Relaxed structures: Mn4VPtC2

In Mn4VPtC2, every V atom was replaced by Nb or Ta. Each began in the structure of Mn4VPtC2, and the atoms and the lattice relaxed within its symmetry.

Mn4VPtC2 (Immm), relaxed in PBEsol:
{"group": "Immm", "cell": {"a": 2.677, "b": 5.273, "c": 11.209}, "sites": [["C", "4i", 0, 0, 0.2043], ["Mn", "8l", 0, 0.2462, 0.3401], ["Pt", "2d", 0, 0.5, 0], ["V", "2a", 0, 0, 0]]}

TaMn4PtC2 (Immm), spin-polarized, relaxed in HSE06 (doubtful):
{"group": "Immm", "cell": {"a": 3.167, "b": 5.616, "c": 11.834}, "sites": [["C", "4i", 0, 0, 0.1912], ["Mn", "8l", 0, 0.2437, 0.346], ["Pt", "2d", 0, 0.5, 0], ["Ta", "2a", 0, 0, 0]]}
